Relaxed structures: TaNbC2

One point defect at a time was put into TaNbC2: Ta vacancy; N interstitial. The perfect cell has 32 atoms. Its lattice was held, and the atoms relaxed.

A neutral Ta vacancy in TaNbC2 (P-3m1), 32-atom cell, relaxed in PBEsol (VASP):
{"group": "P3m1", "cell": {"a": 6.241, "c": 10.664}, "sites": [["C", "1a", 0, 0, 0.7474], ["C", "1b", "1/3", "2/3", 0.4999], ["C", "1b", "1/3", "2/3", 0.9974], ["C", "1c", "2/3", "1/3", 0.2539], ["C", "3d", 0.1775, 0.3549, 0.2454], ["C", "3d", 0.3288, 0.1644, 0.0028], ["C", "3d", 0.3385, 0.1692, 0.4993], ["C", "3d", 0.5002, 0.0005, 0.7488], ["Nb", "1a", 0, 0, 0.13], ["Nb", "1c", "2/3", "1/3", 0.8847], ["Nb", "3d", 0.0032, 0.5016, 0.1163], ["Nb", "3d", 0.1656, 0.3312, 0.8842], ["Ta", "1c", "2/3", "1/3", 0.6232], ["Ta", "3d", 0.1636, 0.3273, 0.6131], ["Ta", "3d", 0.5005, 0.001, 0.3834]]}

A neutral N interstitial in TaNbC2 (P-3m1), 32-atom cell, relaxed in PBEsol (VASP):
33
Lattice="6.2405 0 0 -3.1203 5.4045 0 0 0 10.6638" pbc="T T T"
C -1.547 2.695 0.033
C 1.566 2.695 0.034
C 0.01 0.016 0.074
C 0.01 5.368 0.052
Nb 3.13 1.796 1.239
Nb 0.01 1.798 1.275
Nb -1.554 4.494 1.261
Nb 1.573 4.494 1.261
C 1.572 0.899 2.701
C 4.688 0.9 2.701
C 0.01 3.608 2.7
C 3.13 3.582 2.702
Ta 0.01 1.796 4.089
Ta 3.13 1.794 4.119
Ta -1.553 4.493 4.101
Ta 1.572 4.493 4.101
C 0.01 0.014 5.3
C -1.546 2.693 5.334
C 1.565 2.694 5.333
C 0.01 5.368 5.325
Ta 1.537 0.869 6.567
Ta 4.725 0.868 6.566
Ta 0.009 3.565 6.567
Ta 3.129 3.657 6.561
N 3.132 0.799 8.024
C 0.009 1.759 8
C 3.12 2.108 8.003
C -1.602 4.406 8
C 1.622 4.405 8.001
Nb 1.534 0.868 9.484
Nb 4.728 0.867 9.485
Nb 0.009 3.568 9.482
Nb 3.13 3.663 9.486
